Relaxed structures: GaSbP6

In strained GaSbP6, one Ga atom in 4 was replaced by Zn or Pb. All runs used one cell of 32 atoms, in which the atoms and the lattice normal to the strained plane relaxed.

GaSbP6 (R3m), under +2% of biaxial strain in the (0001) plane (on the ordered crystal's own axes), relaxed in PBEsol (VASP):
{"group": "R3m", "cell": {"a": 7.413, "c": 9.6}, "sites": [["Ga", "3a", 0, 0, 0.7309], ["P", "9b", 0.0332, 0.5166, 0.7245], ["P", "9b", 0.1789, 0.3579, 0.6091], ["Sb", "3a", 0, 0, 0.2684]]}

Zn substituting for Ga in GaSbP6 (R3m), under +2% of biaxial strain in the (0001) plane (on the ordered crystal's own axes), 1 in 4, relaxed in PBEsol (VASP):
{"group": "R3m", "cell": {"a": 14.825, "c": 9.594}, "sites": [["Ga", "9b", 0.1667, 0.3335, 0.0662], ["P", "9b", 0.0776, 0.1552, 0.9418], ["P", "9b", 0.0916, 0.1833, 0.3918], ["P", "9b", 0.1489, 0.0744, 0.0573], ["P", "9b", 0.1796, 0.0898, 0.6093], ["P", "18c", 0.0117, 0.2552, 0.2763], ["P", "18c", 0.0917, 0.4074, 0.3908], ["Sb", "3a", 0, 0, 0.2704], ["Sb", "9b", 0.1667, 0.3334, 0.604], ["Zn", "3a", 0, 0, 0.716]]}

Pb substituting for Ga in GaSbP6 (R3m), under +2% of biaxial strain in the (0001) plane (on the ordered crystal's own axes), 1 in 4, relaxed in PBEsol (VASP):
{"group": "R3m", "cell": {"a": 14.825, "c": 9.904}, "sites": [["Ga", "9b", 0.1692, 0.3384, 0.0652], ["P", "9b", 0.0792, 0.1584, 0.9594], ["P", "9b", 0.0909, 0.1817, 0.3889], ["P", "9b", 0.1526, 0.0763, 0.0649], ["P", "9b", 0.1951, 0.0976, 0.5989], ["P", "18c", 0.0075, 0.251, 0.2777], ["P", "18c", 0.0878, 0.4041, 0.3851], ["Pb", "3a", 0, 0, 0.7341], ["Sb", "3a", 0, 0, 0.2685], ["Sb", "9b", 0.1677, 0.3354, 0.5964]]}
